Crystal record: Ca6Mn2Sn7 (C2/m)

The starting structure is that of Ca6Cu2Sn7 (P-1), with Cu replaced by Mn.

Method
VASP relaxed the atoms and the lattice in PBE, with PBE PAW potentials (Ca_pv, Mn_pv, Sn_d), a 520 eV cutoff, Gaussian smearing of 0.1 eV and 6×6×2 k-points along the computed cell's own vectors. The spins are collinear and spin–orbit coupling is left out, so no moment has an orbital part. An atom's moment is the part within a sphere round it, so the atoms' moments needn't add up to the cell's. In a test, such moments on V to Ni lay typically 0.2 to 0.4 μB from measured ordered moments. In a test, a search of spin orders like the one below ended with antiparallel spins for three in four known antiferromagnets, and with parallel ones for seven in eight ferromagnets.

Computing times, on virtual CPUs of a shared Intel Xeon server
Method | k-points | Work | Runs | Total CPU time
PBE (VASP) | 6×6×2 | 1 cell of 15 atoms, relaxed | 3 | 2.5 h
A total includes any relaxation, mostly from another method's geometry, and further runs for band edges, spin states, other properties or references, whose cells and meshes can differ.

The PBE formation energy is against the pure elements, each relaxed by the same method, and has no fitted corrections. In a test on known compounds, such values lay typically 0.05 eV per atom from measured enthalpies, and over 0.18 in one case of ten. It doesn't show whether the crystal is stable against other compounds.

Structure
The crystal is monoclinic, C2/m (No. 12), with a = 14.616 Å, b = 4.761 Å, c = 12.040 Å, β = 93.1°. These and the sites are of the conventional cell, and the computed one has 15 atoms.

Element | Site | Position | Spin moment in PBE (μB)
Ca | 4i | 0.4609, 0, 0.2959 | 0.03
Ca | 4i | 0.1960, 0, 0.2945 | 0.02
Ca | 4i | 0.6341, 0, 0.0028 | 0.02
Mn | 4i | 0.1722, 0, 0.5904 | 3.51
Sn | 4i | 0.3490, 0, 0.5263 | −0.06
Sn | 4i | 0.8163, 0, 0.1802 | −0.03
Sn | 4i | 0.0107, 0, 0.1216 | 0.01
Sn | 2c | 0, 0, 1/2 | −0.04

Results
Property | Method and value
Net spin moment of the 15-atom cell | PBE gives 7.64 μB
Formation energy | PBE gives −0.475 eV/atom
Volume | PBE gives 27.88 Å³ per atom

In PBE the state given has parallel spins, and no gap or one of under 0.1 eV. Its spins started with sizes of 4 μB on Mn. The crystal was first relaxed from a start with parallel spins, and one other pattern of signs was then tried at that geometry. The first state is the one given. The other had antiparallel spins that cancel, and lay 5 meV per atom of Mn above it. So small a difference leaves the true order open. The relaxation kept the symmetry of the atoms and their starting spins. Any distortions of under 0.02 Å were then averaged out. The crystal started in the space group P-1 and ended in C2/m.